Crystal record: CaNi4Al8 (I4/mmm)

The starting structure is that of CaMn4Al8 (I4/mmm), with Mn replaced by Ni.

VASP relaxed the atoms and the lattice in PBE, with PBE PAW potentials (Al, Ca_pv, Ni_pv), a 520 eV cutoff, Gaussian smearing of 0.1 eV and 6×6×6 k-points along the computed cell's own vectors. The spins are collinear and spin–orbit coupling is left out, so no moment has an orbital part. An atom's moment is the part within a sphere round it, so the atoms' moments needn't add up to the cell's.

Computing times, on virtual CPUs of a shared Intel Xeon server
Method | k-points | Work | Runs | Total CPU time
PBE (VASP) | 6×6×6 | 1 cell of 13 atoms, relaxed | 6 | 3.3 h
A total includes any relaxation, mostly from another method's geometry, and further runs for band edges, spin states, other properties or references, whose cells and meshes can differ.

The PBE formation energy is against the pure elements, each relaxed by the same method, and has no fitted corrections. In a test on known compounds, such values lay typically 0.05 eV per atom from measured enthalpies, and over 0.18 in one case of ten. It doesn't show whether the crystal is stable against other compounds.

The crystal is tetragonal, I4/mmm (No. 139), with a = 8.608 Å, c = 5.093 Å. These and the sites are of the conventional cell, and the computed one has 13 atoms.

Element | Site | Position | Spin moment in PBE (μB)
Al | 8i | 0, 0.3432, 0 | 0.00
Al | 8j | 0, 0.2235, 1/2 | 0.00
Ca | 2a | 0, 0, 0 | 0.00
Ni | 8f | 1/4, 1/4, 1/4 | 0.00

Property | Method and value
Net spin moment of the 13-atom cell | PBE gives 0.00 μB
Formation energy | PBE gives −0.529 eV/atom
Volume | PBE gives 14.51 Å³ per atom

In PBE the state given has no atom with a moment of 0.1 μB or more, and no gap or one of under 0.1 eV. Its spins started with sizes of 1.5 μB on Ni. The crystal was first relaxed from a start with parallel spins, and two other patterns of signs were then tried at that geometry. Both ended with much the same moments as the first. An order that wasn't tried may lie lower. The relaxation kept the symmetry of the atoms and their starting spins. Any distortions of under 0.02 Å were then averaged out.